Relaxed structures: WMo2

In WMo2, every W atom was replaced by Ti, Nb or Ta. Each began in the structure of WMo2, and the atoms and the lattice relaxed within its symmetry.

TiMo2 (I4/mmm), held on the lattice of WMo2, relaxed in PBEsol (our DFT code):
{"group": "I4/mmm", "cell": {"a": 3.137, "c": 9.418}, "sites": [["Mo", "4e", 0, 0, 0.3273], ["Ti", "2a", 0, 0, 0]]}

TiMo2 (I4/mmm), held on the lattice of WMo2, relaxed in PBE (VASP):
{"group": "I4/mmm", "cell": {"a": 3.169, "c": 9.514}, "sites": [["Mo", "4e", 0, 0, 0.327], ["Ti", "2a", 0, 0, 0]]}

TiMo2 (I4/mmm), held on the lattice of WMo2, relaxed in r2SCAN (our DFT code):
{"group": "I4/mmm", "cell": {"a": 3.157, "c": 9.467}, "sites": [["Mo", "4e", 0, 0, 0.3265], ["Ti", "2a", 0, 0, 0]]}
